Relaxed structures: WMoO6

In strained WMoO6, one W atom in 4 was replaced by V, Nb or Ta. All runs used one cell of 32 atoms, in which the atoms and the lattice normal to the strained plane relaxed.

WMoO6 (P4mm), under -1.5% of biaxial strain in the (001) plane, relaxed in PBE (VASP):
{"group": "P4mm", "cell": {"a": 5.251, "c": 4.17}, "sites": [["Mo", "1a", 0, 0, 0.0895], ["O", "1a", 0, 0, 0.499], ["O", "1b", 0.5, 0.5, 0.4954], ["O", "4d", 0.2491, 0.2491, 0.0002], ["W", "1b", 0.5, 0.5, 0.9152]]}

V substituting for W in WMoO6 (P4mm), under -1.5% of biaxial strain in the (001) plane, 1 in 4, spin-polarized, relaxed in PBE (VASP):
{"group": "I4mm", "cell": {"a": 10.502, "c": 8.41}, "sites": [["Mo", "8c", 0.2453, 0.2453, 0.2942], ["O", "2a", 0, 0, 0.0073], ["O", "2a", 0, 0, 0.5124], ["O", "4b", 0, 0.5, 0.4952], ["O", "8c", 0.1232, 0.1232, 0.2467], ["O", "8c", 0.1267, 0.1267, 0.7602], ["O", "8c", 0.2439, 0.2439, 0.4972], ["O", "16e", 0.1248, 0.3745, 0.2467], ["V", "2a", 0, 0, 0.1996], ["W", "2a", 0, 0, 0.718], ["W", "4b", 0, 0.5, 0.2029]]}

Nb substituting for W in WMoO6 (P4mm), under -1.5% of biaxial strain in the (001) plane, 1 in 4, spin-polarized, relaxed in PBE (VASP):
{"group": "I4mm", "cell": {"a": 10.502, "c": 8.471}, "sites": [["Mo", "8c", 0.249, 0.249, 0.7976], ["Nb", "2a", 0, 0, 0.6932], ["O", "2a", 0, 0, 0.0052], ["O", "2a", 0, 0, 0.4848], ["O", "4b", 0, 0.5, 0.0008], ["O", "8c", 0.1264, 0.1264, 0.2492], ["O", "8c", 0.1281, 0.1281, 0.7482], ["O", "8c", 0.2493, 0.2493, 0.9989], ["O", "16e", 0.1243, 0.3747, 0.2519], ["W", "2a", 0, 0, 0.2109], ["W", "4b", 0, 0.5, 0.2069]]}

Ta substituting for W in WMoO6 (P4mm), under -1.5% of biaxial strain in the (001) plane, 1 in 4, spin-polarized, relaxed in PBE (VASP):
{"group": "I4mm", "cell": {"a": 10.502, "c": 8.416}, "sites": [["Mo", "8c", 0.2493, 0.2493, 0.2973], ["O", "2a", 0, 0, 0.5038], ["O", "2a", 0, 0, 0.9821], ["O", "4b", 0, 0.5, 0.4996], ["O", "8c", 0.1266, 0.1266, 0.7475], ["O", "8c", 0.1281, 0.1281, 0.25], ["O", "8c", 0.2495, 0.2495, 0], ["O", "16e", 0.1243, 0.3746, 0.7518], ["Ta", "2a", 0, 0, 0.1953], ["W", "2a", 0, 0, 0.7116], ["W", "4b", 0, 0.5, 0.2072]]}
